Relaxed structures: YFe2

In YFe2, one Y atom in 8 was replaced by Zr or Lu. All runs used one cell of 24 atoms, in which the atoms and the lattice relaxed.

YFe2 (Fd-3m), spin-polarized, relaxed in PBE (VASP):
{"group": "Fd-3m", "origin": 2, "cell": {"a": 7.262}, "sites": [["Fe", "16d", 0, 0, 0.5], ["Y", "8a", 0.125, 0.125, 0.125]]}

Zr substituting for Y in YFe2 (Fd-3m), 1 in 8, spin-polarized, relaxed in PBE (VASP):
{"group": "P-43m", "cell": {"a": 7.233}, "sites": [["Fe", "4e", 0.3742, 0.3742, 0.6258], ["Fe", "12i", 0.1226, 0.1226, 0.6296], ["Y", "3c", 0, 0.5, 0.5], ["Y", "4e", 0.25, 0.25, 0.25], ["Zr", "1a", 0, 0, 0]]}

Lu substituting for Y in YFe2 (Fd-3m), 1 in 8, spin-polarized, relaxed in PBE (VASP):
{"group": "P-43m", "cell": {"a": 7.245}, "sites": [["Fe", "4e", 0.375, 0.375, 0.625], ["Fe", "12i", 0.124, 0.124, 0.6274], ["Lu", "1a", 0, 0, 0], ["Y", "3c", 0, 0.5, 0.5], ["Y", "4e", 0.2497, 0.2497, 0.2497]]}
